Relaxed structures: NbTa5Mo6

Hydrostatic pressure was applied to NbTa5Mo6. The atoms and the lattice relaxed at each pressure.

NbTa5Mo6 (Immm), at 3 GPa, relaxed in r2SCAN:
{"group": "Immm", "cell": {"a": 4.529, "b": 6.403, "c": 13.601}, "sites": [["Mo", "4h", 0, 0.2506, 0.5], ["Mo", "8l", 0, 0.2497, 0.1665], ["Nb", "2a", 0, 0, 0], ["Ta", "2d", 0, 0.5, 0], ["Ta", "4i", 0, 0, 0.3335], ["Ta", "4j", 0, 0.5, 0.3325]]}

NbTa5Mo6 (Immm), at 3 GPa, relaxed in PBEsol:
{"group": "Immm", "cell": {"a": 4.501, "b": 6.362, "c": 13.503}, "sites": [["Mo", "4h", 0, 0.2506, 0.5], ["Mo", "8l", 0, 0.2497, 0.1665], ["Nb", "2a", 0, 0, 0], ["Ta", "2d", 0, 0.5, 0], ["Ta", "4i", 0, 0, 0.3335], ["Ta", "4j", 0, 0.5, 0.3326]]}

NbTa5Mo6 (Immm), at 6 GPa, relaxed in r2SCAN:
{"group": "Immm", "cell": {"a": 4.511, "b": 6.378, "c": 13.545}, "sites": [["Mo", "4h", 0, 0.2506, 0.5], ["Mo", "8l", 0, 0.2497, 0.1665], ["Nb", "2a", 0, 0, 0], ["Ta", "2d", 0, 0.5, 0], ["Ta", "4i", 0, 0, 0.3335], ["Ta", "4j", 0, 0.5, 0.3325]]}

NbTa5Mo6 (Immm), at 6 GPa, relaxed in PBEsol:
{"group": "Immm", "cell": {"a": 4.484, "b": 6.338, "c": 13.452}, "sites": [["Mo", "4h", 0, 0.2506, 0.5], ["Mo", "8l", 0, 0.2497, 0.1664], ["Nb", "2a", 0, 0, 0], ["Ta", "2d", 0, 0.5, 0], ["Ta", "4i", 0, 0, 0.3335], ["Ta", "4j", 0, 0.5, 0.3327]]}

NbTa5Mo6 (Immm), at 9 GPa, relaxed in r2SCAN:
{"group": "Immm", "cell": {"a": 4.495, "b": 6.354, "c": 13.492}, "sites": [["Mo", "4h", 0, 0.2506, 0.5], ["Mo", "8l", 0, 0.2497, 0.1665], ["Nb", "2a", 0, 0, 0], ["Ta", "2d", 0, 0.5, 0], ["Ta", "4i", 0, 0, 0.3335], ["Ta", "4j", 0, 0.5, 0.3325]]}

NbTa5Mo6 (Immm), at 9 GPa, relaxed in PBEsol:
{"group": "Immm", "cell": {"a": 4.467, "b": 6.315, "c": 13.403}, "sites": [["Mo", "4h", 0, 0.2507, 0.5], ["Mo", "8l", 0, 0.2497, 0.1664], ["Nb", "2a", 0, 0, 0], ["Ta", "2d", 0, 0.5, 0], ["Ta", "4i", 0, 0, 0.3335], ["Ta", "4j", 0, 0.5, 0.3327]]}
